Relaxed structures: Nb3WMo4

In Nb3WMo4, every W atom was replaced by Ru or Ta. Each began in the structure of Nb3WMo4, and the atoms and the lattice relaxed within its symmetry.

Nb3WMo4 (P4/mmm), relaxed in PBEsol (our DFT code):
{"group": "P4/mmm", "cell": {"a": 3.177, "c": 12.749}, "sites": [["Mo", "2h", 0.5, 0.5, 0.1264], ["Mo", "2h", 0.5, 0.5, 0.3784], ["Nb", "1a", 0, 0, 0], ["Nb", "2g", 0, 0, 0.2513], ["W", "1b", 0, 0, 0.5]]}

Nb3WMo4 (P4/mmm), relaxed in LDA (VASP):
{"group": "P4/mmm", "cell": {"a": 3.16, "c": 12.688}, "sites": [["Mo", "2h", 0.5, 0.5, 0.1263], ["Mo", "2h", 0.5, 0.5, 0.3782], ["Nb", "1a", 0, 0, 0], ["Nb", "2g", 0, 0, 0.2512], ["W", "1b", 0, 0, 0.5]]}

Nb3WMo4 (P4/mmm), relaxed in rMS-RPBEl (VASP):
{"group": "P4/mmm", "cell": {"a": 3.196, "c": 12.814}, "sites": [["Mo", "2h", 0.5, 0.5, 0.1264], ["Mo", "2h", 0.5, 0.5, 0.3787], ["Nb", "1a", 0, 0, 0], ["Nb", "2g", 0, 0, 0.2515], ["W", "1b", 0, 0, 0.5]]}

Nb3WMo4 (P4/mmm), relaxed in HSE06 (our DFT code):
{"group": "P4/mmm", "cell": {"a": 3.186, "c": 12.801}, "sites": [["Mo", "2h", 0.5, 0.5, 0.1266], ["Mo", "2h", 0.5, 0.5, 0.379], ["Nb", "1a", 0, 0, 0], ["Nb", "2g", 0, 0, 0.2514], ["W", "1b", 0, 0, 0.5]]}

Nb3RuMo4 (P4/mmm), unstable to distortion according to a learned potential, relaxed in PBEsol (our DFT code):
{"group": "P4/mmm", "cell": {"a": 3.169, "c": 12.646}, "sites": [["Mo", "2h", 0.5, 0.5, 0.1286], ["Mo", "2h", 0.5, 0.5, 0.3795], ["Nb", "1a", 0, 0, 0], ["Nb", "2g", 0, 0, 0.2536], ["Ru", "1b", 0, 0, 0.5]]}

Nb3RuMo4 (P4/mmm), unstable to distortion according to a learned potential, relaxed in HSE06 (our DFT code):
{"group": "P4/mmm", "cell": {"a": 3.171, "c": 12.725}, "sites": [["Mo", "2h", 0.5, 0.5, 0.1286], ["Mo", "2h", 0.5, 0.5, 0.3796], ["Nb", "1a", 0, 0, 0], ["Nb", "2g", 0, 0, 0.2532], ["Ru", "1b", 0, 0, 0.5]]}

Nb3TaMo4 (P4/mmm), relaxed in PBEsol (our DFT code):
{"group": "P4/mmm", "cell": {"a": 3.192, "c": 12.807}, "sites": [["Mo", "2h", 0.5, 0.5, 0.1249], ["Mo", "2h", 0.5, 0.5, 0.3746], ["Nb", "1a", 0, 0, 0], ["Nb", "2g", 0, 0, 0.25], ["Ta", "1b", 0, 0, 0.5]]}

Nb3TaMo4 (P4/mmm), relaxed in LDA (VASP):
{"group": "P4/mmm", "cell": {"a": 3.175, "c": 12.729}, "sites": [["Mo", "2h", 0.5, 0.5, 0.1249], ["Mo", "2h", 0.5, 0.5, 0.3747], ["Nb", "1a", 0, 0, 0], ["Nb", "2g", 0, 0, 0.25], ["Ta", "1b", 0, 0, 0.5]]}

Nb3TaMo4 (P4/mmm), relaxed in rMS-RPBEl (VASP):
{"group": "P4/mmm", "cell": {"a": 3.209, "c": 12.884}, "sites": [["Mo", "2h", 0.5, 0.5, 0.125], ["Mo", "2h", 0.5, 0.5, 0.3749], ["Nb", "1a", 0, 0, 0], ["Nb", "2g", 0, 0, 0.2502], ["Ta", "1b", 0, 0, 0.5]]}

Nb3TaMo4 (P4/mmm), relaxed in HSE06 (our DFT code):
{"group": "P4/mmm", "cell": {"a": 3.208, "c": 12.786}, "sites": [["Mo", "2h", 0.5, 0.5, 0.1248], ["Mo", "2h", 0.5, 0.5, 0.3743], ["Nb", "1a", 0, 0, 0], ["Nb", "2g", 0, 0, 0.25], ["Ta", "1b", 0, 0, 0.5]]}
